Relaxed structures: WMo3O12

A uniaxial stress strained WMo3O12 along [100]. Positive strain is tensile. Indices refer to the conventional cell of the ordered crystal (Pm). The atoms and the rest of the lattice relaxed, so that the only stress is the imposed one.

WMo3O12 (Pm), relaxed in rev-vdW-DF2 (VASP):
{"group": "Pm", "cell": {"a": 3.869, "b": 3.722, "c": 14.167, "beta": 90.11}, "sites": [["Mo", "1a", 0.5648, 0, 0.3969], ["Mo", "1a", 0.9373, 0, 0.8959], ["Mo", "1b", 0.4344, 0.5, 0.6025], ["O", "1a", 0.0018, 0, 0.066], ["O", "1a", 0.0181, 0, 0.4142], ["O", "1a", 0.4842, 0, 0.913], ["O", "1a", 0.5016, 0, 0.5662], ["O", "1a", 0.5296, 0, 0.2786], ["O", "1a", 0.9712, 0, 0.7776], ["O", "1b", 0.0038, 0.5, 0.934], ["O", "1b", 0.0294, 0.5, 0.2239], ["O", "1b", 0.4712, 0.5, 0.7211], ["O", "1b", 0.4979, 0.5, 0.4345], ["O", "1b", 0.521, 0.5, 0.0864], ["O", "1b", 0.9814, 0.5, 0.5859], ["W", "1b", 0.0523, 0.5, 0.1033]]}

WMo3O12 (Pm), -2.4% uniaxial strain along [100], relaxed in rev-vdW-DF2 (VASP):
{"group": "Pm", "cell": {"a": 3.776, "b": 3.741, "c": 14.339, "beta": 90.24}, "sites": [["Mo", "1a", 0.5469, 0, 0.3966], ["Mo", "1a", 0.9563, 0, 0.8959], ["Mo", "1b", 0.4516, 0.5, 0.6025], ["O", "1a", 0.0038, 0, 0.0675], ["O", "1a", 0.0142, 0, 0.4176], ["O", "1a", 0.4894, 0, 0.9165], ["O", "1a", 0.5042, 0, 0.5677], ["O", "1a", 0.5243, 0, 0.2797], ["O", "1a", 0.9761, 0, 0.779], ["O", "1b", 0.0076, 0.5, 0.9327], ["O", "1b", 0.0239, 0.5, 0.2227], ["O", "1b", 0.4755, 0.5, 0.7198], ["O", "1b", 0.4946, 0.5, 0.4328], ["O", "1b", 0.5168, 0.5, 0.0831], ["O", "1b", 0.9845, 0.5, 0.5823], ["W", "1b", 0.0304, 0.5, 0.1035]]}

WMo3O12 (Pm), -1.2% uniaxial strain along [100], relaxed in rev-vdW-DF2 (VASP):
{"group": "Pm", "cell": {"a": 3.822, "b": 3.731, "c": 14.252, "beta": 90.16}, "sites": [["Mo", "1a", 0.5563, 0, 0.3968], ["Mo", "1a", 0.9464, 0, 0.8958], ["Mo", "1b", 0.4426, 0.5, 0.6025], ["O", "1a", 0.0022, 0, 0.0666], ["O", "1a", 0.0164, 0, 0.4158], ["O", "1a", 0.4864, 0, 0.9146], ["O", "1a", 0.503, 0, 0.5668], ["O", "1a", 0.5272, 0, 0.2791], ["O", "1a", 0.9735, 0, 0.7782], ["O", "1b", 0.0058, 0.5, 0.9334], ["O", "1b", 0.027, 0.5, 0.2233], ["O", "1b", 0.4732, 0.5, 0.7205], ["O", "1b", 0.4961, 0.5, 0.4337], ["O", "1b", 0.5192, 0.5, 0.085], ["O", "1b", 0.9827, 0.5, 0.5843], ["W", "1b", 0.0419, 0.5, 0.1034]]}

WMo3O12 (Pm), +1.2% uniaxial strain along [100], relaxed in rev-vdW-DF2 (VASP):
{"group": "Pm", "cell": {"a": 3.915, "b": 3.714, "c": 14.087, "beta": 90.07}, "sites": [["Mo", "1a", 0.5722, 0, 0.3969], ["Mo", "1a", 0.9295, 0, 0.896], ["Mo", "1b", 0.4269, 0.5, 0.6023], ["O", "1a", 0.0024, 0, 0.0656], ["O", "1a", 0.0188, 0, 0.413], ["O", "1a", 0.483, 0, 0.9119], ["O", "1a", 0.4996, 0, 0.5656], ["O", "1a", 0.5316, 0, 0.278], ["O", "1a", 0.9693, 0, 0.7772], ["O", "1b", 0.0018, 0.5, 0.9346], ["O", "1b", 0.0315, 0.5, 0.2245], ["O", "1b", 0.4693, 0.5, 0.7215], ["O", "1b", 0.4996, 0.5, 0.4349], ["O", "1b", 0.5222, 0.5, 0.0875], ["O", "1b", 0.9804, 0.5, 0.5871], ["W", "1b", 0.0616, 0.5, 0.1033]]}

WMo3O12 (Pm), +2.4% uniaxial strain along [100], relaxed in rev-vdW-DF2 (VASP):
{"group": "Pm", "cell": {"a": 3.962, "b": 3.708, "c": 14.008, "beta": 90.05}, "sites": [["Mo", "1a", 0.5794, 0, 0.3971], ["Mo", "1a", 0.922, 0, 0.8961], ["Mo", "1b", 0.4202, 0.5, 0.6022], ["O", "1a", 0.0034, 0, 0.0652], ["O", "1a", 0.0195, 0, 0.4121], ["O", "1a", 0.4819, 0, 0.911], ["O", "1a", 0.4979, 0, 0.5652], ["O", "1a", 0.5338, 0, 0.2776], ["O", "1a", 0.967, 0, 0.7767], ["O", "1b", 0.0335, 0.5, 0.225], ["O", "1b", 0.4675, 0.5, 0.722], ["O", "1b", 0.5018, 0.5, 0.4354], ["O", "1b", 0.5228, 0.5, 0.0882], ["O", "1b", 0.9801, 0.5, 0.588], ["O", "1b", 0.9994, 0.5, 0.935], ["W", "1b", 0.0698, 0.5, 0.1032]]}

WMo3O12 (Pm), +2.4% uniaxial strain along [100], other dimensions held, relaxed in rev-vdW-DF2 (VASP):
{"group": "Pm", "cell": {"a": 3.962, "b": 3.722, "c": 14.167, "beta": 90.11}, "sites": [["Mo", "1a", 0.5785, 0, 0.3983], ["Mo", "1a", 0.9227, 0, 0.8975], ["Mo", "1b", 0.4214, 0.5, 0.6009], ["O", "1a", 0.0038, 0, 0.0647], ["O", "1a", 0.0189, 0, 0.4131], ["O", "1a", 0.4825, 0, 0.912], ["O", "1a", 0.4975, 0, 0.5646], ["O", "1a", 0.5328, 0, 0.2802], ["O", "1a", 0.9676, 0, 0.7795], ["O", "1b", 0.033, 0.5, 0.2223], ["O", "1b", 0.4687, 0.5, 0.7193], ["O", "1b", 0.5024, 0.5, 0.4359], ["O", "1b", 0.522, 0.5, 0.0872], ["O", "1b", 0.981, 0.5, 0.5869], ["O", "1b", 0.9987, 0.5, 0.9356], ["W", "1b", 0.0686, 0.5, 0.1019]]}
